Relaxed structures: Ir2PtPdSi4

In Ir2PtPdSi4, a fraction x of the Pd atoms was replaced by Ni. Every composition used one cell of 16 atoms with 2 of these sites, and the atoms and the lattice relaxed.

Ir2PtPdSi4 (Pm), relaxed in PBEsol (VASP):
{"group": "Pm", "cell": {"a": 5.438, "b": 3.52, "c": 6.033, "beta": 90.15}, "sites": [["Ir", "1b", 0.4975, 0.5, 0.3008], ["Ir", "1b", 0.9975, 0.5, 0.1991], ["Pd", "1a", 0.4988, 0, 0.6951], ["Pt", "1a", 0.9987, 0, 0.8033], ["Si", "1a", 0.1806, 0, 0.4129], ["Si", "1a", 0.6829, 0, 0.0892], ["Si", "1b", 0.3195, 0.5, 0.928], ["Si", "1b", 0.8246, 0.5, 0.5716]]}

Ir2PtNiSi4 (Pm), relaxed in PBEsol (VASP):
{"group": "Pm", "cell": {"a": 5.367, "b": 3.469, "c": 5.946, "beta": 90.18}, "sites": [["Ir", "1a", 0.4941, 0, 0.6909], ["Ir", "1a", 0.9966, 0, 0.8038], ["Ni", "1b", 0.501, 0.5, 0.3011], ["Pt", "1b", 0.0016, 0.5, 0.1997], ["Si", "1a", 0.331, 0, 0.0812], ["Si", "1a", 0.8155, 0, 0.4233], ["Si", "1b", 0.1848, 0.5, 0.58], ["Si", "1b", 0.6754, 0.5, 0.9199]]}
